W2Cu5Pt7Ni2 (I-42m)

This crystal was built from WPt6Ni (P4/mmm) by replacing 41.7% of the Pt by Cu in an ordered pattern.

Structure relaxed by PBEsol in the program VASP. Also run on that structure: r2SCAN (VASP) and TASK (VASP). Relaxed separately: the machine-learned potential MACE-MPA-0.

Computing times, on virtual CPUs of a shared Intel Xeon server
Method | k-points | One run
PBEsol (VASP) | 6×6×6 | not given
r2SCAN (VASP) | 6×6×6 | not given
TASK (VASP) | 6×6×6 | not given
MACE-MPA-0 | n/a | under 1 s on 1 CPU
PBEsol+DMFT (w2dynamics) | 6×6×6 | 13 min on 16 CPUs
One run is the wall time to compute the 16-atom cell from scratch, at fixed geometry with those k-points, plus any analysis of its bands, orbitals and charges, which differs between methods. DMFT's k-points and times are for primitive cells, which can have fewer atoms, and one run covers its bands and all the iterations of its loop.

The properties listed below are for a state with no moment on Ni. TASK is a meta-GGA for band gaps, whose exchange depends strongly on the kinetic energy density, with LDA correlation. The density of states is a broadened average over interpolated bands, and can be 20% or more from the value at the Fermi level itself.

Property | Method and value
Formation energy (eV/atom) | PBEsol gives −0.080, MACE-MPA-0 gives −0.089
Volume per atom (Å³) | PBEsol gives 13.46, MACE-MPA-0 gives 13.93
Bulk modulus (GPa) | MACE-MPA-0 gives 224
Density of states within 0.4 eV of E_F (states/eV per atom) | PBEsol gives 0.72, r2SCAN gives 0.66, TASK gives 0.62

It has no band gap in PBEsol. Dynamical mean-field theory (PBEsol+DMFT in w2dynamics; U = 8.5 eV and J = 0.93 eV on Ni d) describes the paramagnet at 600 K. Such results depend on U and J. The paramagnet is a Fermi liquid. It has a mass enhancement of 1.2 and no large unscreened d moment.

At 0 K, MACE-MPA-0 finds no imaginary vibration in a supercell of 64 atoms. Its PBEsol energy of mixing from WPt6Ni and WCu6Ni in the P4/mmm structure is −78 meV/atom.

Tetragonal, I-42m (No. 121), with a = 5.350 Å, c = 15.050 Å
Ni 4c (0, 1/2, 0)
W 4d (0, 1/2, 1/4)
Pt 4e (0, 0, 0.2485), 2b (0, 0, 1/2), 8i (0.249, 0.249, 0.1224)
Cu 2a (0, 0, 0), 8i (0.252, 0.252, 0.3813)